Relaxed structures: TaNb2VO10

A uniaxial stress strained TaNb2VO10 along [010]. Positive strain is tensile. Indices refer to the conventional cell of the ordered crystal (Pm). The atoms and the rest of the lattice relaxed, so that the only stress is the imposed one.

TaNb2VO10 (Pm), relaxed in r2SCAN (VASP):
{"group": "Pm", "cell": {"a": 3.95, "b": 3.771, "c": 12.67, "beta": 90.04}, "sites": [["Nb", "1a", 0.9286, 0, 0.1546], ["Nb", "1b", 0.0613, 0.5, 0.6382], ["O", "1a", 0.0021, 0, 0.6807], ["O", "1a", 0.0114, 0, 0.3241], ["O", "1a", 0.4784, 0, 0.1542], ["O", "1a", 0.4827, 0, 0.8518], ["O", "1a", 0.9853, 0, 0.0046], ["O", "1b", 0.008, 0.5, 0.4886], ["O", "1b", 0.4988, 0.5, 0.3493], ["O", "1b", 0.5126, 0.5, 0.6395], ["O", "1b", 0.993, 0.5, 0.1952], ["O", "1b", 0.9955, 0.5, 0.8123], ["Ta", "1a", 0.9484, 0, 0.8552], ["V", "1b", 0.0938, 0.5, 0.3517]]}

TaNb2VO10 (Pm), relaxed in PBEsol (VASP):
{"group": "Pm", "cell": {"a": 3.927, "b": 3.767, "c": 12.651, "beta": 90.03}, "sites": [["Nb", "1a", 0.9321, 0, 0.845], ["Nb", "1b", 0.055, 0.5, 0.3616], ["O", "1a", 0.0012, 0, 0.3192], ["O", "1a", 0.0107, 0, 0.6758], ["O", "1a", 0.4765, 0, 0.8458], ["O", "1a", 0.4834, 0, 0.1482], ["O", "1a", 0.9856, 0, 0.9951], ["O", "1b", 0.0075, 0.5, 0.5114], ["O", "1b", 0.4994, 0.5, 0.6508], ["O", "1b", 0.5122, 0.5, 0.3606], ["O", "1b", 0.9923, 0.5, 0.805], ["O", "1b", 0.9959, 0.5, 0.1882], ["Ta", "1a", 0.9566, 0, 0.1449], ["V", "1b", 0.0916, 0.5, 0.6485]]}

TaNb2VO10 (Pm), -2% uniaxial strain along [010], relaxed in r2SCAN (VASP):
{"group": "Pm", "cell": {"a": 3.958, "b": 3.695, "c": 12.806, "beta": 90.04}, "sites": [["Nb", "1a", 0.9277, 0, 0.8472], ["Nb", "1b", 0.062, 0.5, 0.3637], ["O", "1a", 0.008, 0, 0.6762], ["O", "1a", 0.4782, 0, 0.8472], ["O", "1a", 0.4825, 0, 0.1458], ["O", "1a", 0.9844, 0, 0.9953], ["O", "1a", 0.999, 0, 0.3179], ["O", "1b", 0.0096, 0.5, 0.5115], ["O", "1b", 0.4991, 0.5, 0.6497], ["O", "1b", 0.5127, 0.5, 0.3625], ["O", "1b", 0.9966, 0.5, 0.8036], ["O", "1b", 0.9985, 0.5, 0.1891], ["Ta", "1a", 0.9468, 0, 0.1433], ["V", "1b", 0.0947, 0.5, 0.6471]]}

TaNb2VO10 (Pm), -2% uniaxial strain along [010], relaxed in PBEsol (VASP):
{"group": "Pm", "cell": {"a": 3.934, "b": 3.692, "c": 12.788, "beta": 90.1}, "sites": [["Nb", "1a", 0.9311, 0, 0.8468], ["Nb", "1b", 0.0559, 0.5, 0.3636], ["O", "1a", 0.0076, 0, 0.6764], ["O", "1a", 0.4764, 0, 0.8472], ["O", "1a", 0.4829, 0, 0.1456], ["O", "1a", 0.9846, 0, 0.995], ["O", "1a", 0.998, 0, 0.3176], ["O", "1b", 0.009, 0.5, 0.5115], ["O", "1b", 0.5001, 0.5, 0.6497], ["O", "1b", 0.5124, 0.5, 0.3626], ["O", "1b", 0.9961, 0.5, 0.8036], ["O", "1b", 0.9988, 0.5, 0.1898], ["Ta", "1a", 0.9542, 0, 0.1433], ["V", "1b", 0.0929, 0.5, 0.6473]]}

TaNb2VO10 (Pm), -1% uniaxial strain along [010], relaxed in r2SCAN (VASP):
{"group": "Pm", "cell": {"a": 3.954, "b": 3.733, "c": 12.736, "beta": 90.0}, "sites": [["Nb", "1a", 0.928, 0, 0.1537], ["Nb", "1b", 0.0617, 0.5, 0.6372], ["O", "1a", 0.0006, 0, 0.6814], ["O", "1a", 0.01, 0, 0.324], ["O", "1a", 0.4782, 0, 0.1535], ["O", "1a", 0.4825, 0, 0.853], ["O", "1a", 0.9847, 0, 0.0047], ["O", "1b", 0.009, 0.5, 0.4885], ["O", "1b", 0.4992, 0.5, 0.3498], ["O", "1b", 0.5127, 0.5, 0.6385], ["O", "1b", 0.9948, 0.5, 0.1958], ["O", "1b", 0.9968, 0.5, 0.8116], ["Ta", "1a", 0.9474, 0, 0.8559], ["V", "1b", 0.0945, 0.5, 0.3523]]}

TaNb2VO10 (Pm), -1% uniaxial strain along [010], relaxed in PBEsol (VASP):
{"group": "Pm", "cell": {"a": 3.931, "b": 3.73, "c": 12.719, "beta": 90.06}, "sites": [["Nb", "1a", 0.9315, 0, 0.8459], ["Nb", "1b", 0.0556, 0.5, 0.3626], ["O", "1a", 0.0093, 0, 0.6761], ["O", "1a", 0.4764, 0, 0.8464], ["O", "1a", 0.4829, 0, 0.1469], ["O", "1a", 0.985, 0, 0.9951], ["O", "1a", 0.9998, 0, 0.3184], ["O", "1b", 0.0084, 0.5, 0.5115], ["O", "1b", 0.4999, 0.5, 0.6503], ["O", "1b", 0.5124, 0.5, 0.3616], ["O", "1b", 0.9941, 0.5, 0.8043], ["O", "1b", 0.9972, 0.5, 0.189], ["Ta", "1a", 0.955, 0, 0.1441], ["V", "1b", 0.0923, 0.5, 0.6479]]}

TaNb2VO10 (Pm), +1% uniaxial strain along [010], relaxed in r2SCAN (VASP):
{"group": "Pm", "cell": {"a": 3.947, "b": 3.808, "c": 12.607, "beta": 90.06}, "sites": [["Nb", "1a", 0.9292, 0, 0.1554], ["Nb", "1b", 0.0607, 0.5, 0.6391], ["O", "1a", 0.0034, 0, 0.6801], ["O", "1a", 0.0126, 0, 0.3243], ["O", "1a", 0.4786, 0, 0.1548], ["O", "1a", 0.4833, 0, 0.8507], ["O", "1a", 0.9861, 0, 0.0045], ["O", "1b", 0.0069, 0.5, 0.4886], ["O", "1b", 0.4983, 0.5, 0.3489], ["O", "1b", 0.5123, 0.5, 0.6403], ["O", "1b", 0.9914, 0.5, 0.1946], ["O", "1b", 0.9946, 0.5, 0.813], ["Ta", "1a", 0.9497, 0, 0.8545], ["V", "1b", 0.093, 0.5, 0.3512]]}

TaNb2VO10 (Pm), +1% uniaxial strain along [010], relaxed in PBEsol (VASP):
{"group": "Pm", "cell": {"a": 3.924, "b": 3.805, "c": 12.588, "beta": 90.0}, "sites": [["Nb", "1a", 0.9329, 0, 0.1559], ["Nb", "1b", 0.0542, 0.5, 0.6393], ["O", "1a", 0.0025, 0, 0.68], ["O", "1a", 0.012, 0, 0.3244], ["O", "1a", 0.4769, 0, 0.1549], ["O", "1a", 0.4838, 0, 0.8506], ["O", "1a", 0.9863, 0, 0.0048], ["O", "1b", 0.0065, 0.5, 0.4886], ["O", "1b", 0.4989, 0.5, 0.3487], ["O", "1b", 0.5118, 0.5, 0.6403], ["O", "1b", 0.9908, 0.5, 0.1944], ["O", "1b", 0.9951, 0.5, 0.8126], ["Ta", "1a", 0.9576, 0, 0.8544], ["V", "1b", 0.0907, 0.5, 0.351]]}

TaNb2VO10 (Pm), +2% uniaxial strain along [010], relaxed in r2SCAN (VASP):
{"group": "Pm", "cell": {"a": 3.944, "b": 3.846, "c": 12.547, "beta": 90.09}, "sites": [["Nb", "1a", 0.9298, 0, 0.1562], ["Nb", "1b", 0.06, 0.5, 0.64], ["O", "1a", 0.0045, 0, 0.6794], ["O", "1a", 0.0136, 0, 0.3245], ["O", "1a", 0.4789, 0, 0.1553], ["O", "1a", 0.4839, 0, 0.8496], ["O", "1a", 0.987, 0, 0.0045], ["O", "1b", 0.0057, 0.5, 0.4887], ["O", "1b", 0.4978, 0.5, 0.3484], ["O", "1b", 0.5119, 0.5, 0.6411], ["O", "1b", 0.9899, 0.5, 0.1941], ["O", "1b", 0.9938, 0.5, 0.8137], ["Ta", "1a", 0.9509, 0, 0.8538], ["V", "1b", 0.0922, 0.5, 0.3507]]}

TaNb2VO10 (Pm), +2% uniaxial strain along [010], relaxed in PBEsol (VASP):
{"group": "Pm", "cell": {"a": 3.921, "b": 3.843, "c": 12.526, "beta": 90.03}, "sites": [["Nb", "1a", 0.9336, 0, 0.1567], ["Nb", "1b", 0.0535, 0.5, 0.6403], ["O", "1a", 0.0035, 0, 0.6792], ["O", "1a", 0.0131, 0, 0.3247], ["O", "1a", 0.4773, 0, 0.1555], ["O", "1a", 0.4844, 0, 0.8494], ["O", "1a", 0.9872, 0, 0.0047], ["O", "1b", 0.0053, 0.5, 0.4887], ["O", "1b", 0.4984, 0.5, 0.3482], ["O", "1b", 0.5113, 0.5, 0.6413], ["O", "1b", 0.9893, 0.5, 0.1937], ["O", "1b", 0.9944, 0.5, 0.8135], ["Ta", "1a", 0.9588, 0, 0.8537], ["V", "1b", 0.0899, 0.5, 0.3505]]}

TaNb2VO10 (Pm), +2% uniaxial strain along [010], other dimensions held, relaxed in r2SCAN (VASP):
{"group": "Pm", "cell": {"a": 3.951, "b": 3.846, "c": 12.669, "beta": 90.04}, "sites": [["Nb", "1a", 0.9326, 0, 0.1556], ["Nb", "1b", 0.0578, 0.5, 0.6397], ["O", "1a", 0.0038, 0, 0.6799], ["O", "1a", 0.0115, 0, 0.3236], ["O", "1a", 0.482, 0, 0.1547], ["O", "1a", 0.4867, 0, 0.8502], ["O", "1a", 0.9874, 0, 0.0043], ["O", "1b", 0.0061, 0.5, 0.4888], ["O", "1b", 0.4945, 0.5, 0.3488], ["O", "1b", 0.5091, 0.5, 0.6407], ["O", "1b", 0.9906, 0.5, 0.1946], ["O", "1b", 0.995, 0.5, 0.8132], ["Ta", "1a", 0.9535, 0, 0.8544], ["V", "1b", 0.0895, 0.5, 0.3513]]}

TaNb2VO10 (Pm), +2% uniaxial strain along [010], other dimensions held, relaxed in PBEsol (VASP):
{"group": "Pm", "cell": {"a": 3.927, "b": 3.843, "c": 12.651, "beta": 90.03}, "sites": [["Nb", "1a", 0.9365, 0, 0.8439], ["Nb", "1b", 0.0513, 0.5, 0.36], ["O", "1a", 0.003, 0, 0.3201], ["O", "1a", 0.0108, 0, 0.6763], ["O", "1a", 0.4803, 0, 0.8452], ["O", "1a", 0.4869, 0, 0.15], ["O", "1a", 0.9876, 0, 0.9955], ["O", "1b", 0.0056, 0.5, 0.5111], ["O", "1b", 0.4948, 0.5, 0.6513], ["O", "1b", 0.5089, 0.5, 0.3593], ["O", "1b", 0.99, 0.5, 0.8057], ["O", "1b", 0.9954, 0.5, 0.1871], ["Ta", "1a", 0.962, 0, 0.1456], ["V", "1b", 0.0869, 0.5, 0.6488]]}
